Computed properties of MnZrS3 (P21/m)

The starting structure is a calculated one from the Alexandria database (agm003726046).

How was it computed?
GPAW relaxed the cell in PBEsol, with GPAW's PBE PAW data sets, plane waves to 550 eV, Gaussian smearing of 0.1 eV. A copy was also relaxed with the machine-learned potential MACE-MPA-0.

Computing times, on virtual CPUs of a shared Intel Xeon server
Method | k-points | One run
PBEsol (GPAW) | 5×9×5 | 3.9 min on 8 CPUs
HLE17 (VASP) | 5×9×5 | not given
r2SCAN (VASP) | 5×9×5 | not given
HSE06 (VASP) | 3×5×3 | not given
HSE03 (VASP) | 3×5×3 | not given
MACE-MPA-0 | n/a | under 1 s on 1 CPU
PBEsol+DMFT (w2dynamics) | 10×6×6 | not given
One run is the wall time to compute the 10-atom cell from scratch, at fixed geometry with those k-points, plus any analysis of its bands, orbitals and charges, which differs between methods. DMFT's k-points and times are for primitive cells, which can have fewer atoms, and one run covers its bands and all the iterations of its loop.

The formation energy's elemental references include antiferromagnetic fcc Mn and the S8 molecule. The spins were started parallel, and another order may lie lower.

Where are the atoms?
The crystal is monoclinic (P21/m). Its primitive cell in JSON:
{"lattice_angstrom": [[6.9806, 0.0, 0.0118], [0.0, 3.5341, 0.0], [-0.5762, 0.0, 7.2236]], "species": ["S", "S", "S", "S", "S", "S", "Mn", "Mn", "Zr", "Zr"], "fractional": [[0.1139, 0.75, 0.8292], [0.8861, 0.25, 0.1708], [0.3141, 0.75, 0.4755], [0.6859, 0.25, 0.5245], [0.6234, 0.75, 0.8897], [0.3766, 0.25, 0.1103], [0.1372, 0.75, 0.1807], [0.8628, 0.25, 0.8193], [0.6208, 0.75, 0.2645], [0.3792, 0.25, 0.7355]]}

What does the calculation predict?
Method | Formation energy (eV/atom) | Spin moment per atom (μB) | Volume per atom (Å³)
PBEsol | −1.150 | 0.96 | 17.82
MACE-MPA-0 | −1.096 | n/a | 18.77

It has no band gap in PBEsol, and the states at the Fermi level are mainly Mn d and S p. HLE17 in the program VASP disagrees on the band gap, giving 0.42 eV. r2SCAN in the program VASP disagrees on the band gap, giving 0.32 eV. Dynamical mean-field theory (PBEsol+DMFT in w2dynamics; U = 6 eV and J = 0.76 eV on Mn d; a static U of 3 eV on S p) describes the paramagnet at 600 K. Such results depend on U and J, and a gap is typically 0.6 eV off. The paramagnet is an insulator, whose states are 23% Mn d just below the gap and 44% just above. It has a gap of about 0.7 eV and unscreened d moments of up to 4.4 μB.

What is known of its stability?
At 0 K, MACE-MPA-0 finds no imaginary vibration in a supercell of 20 atoms.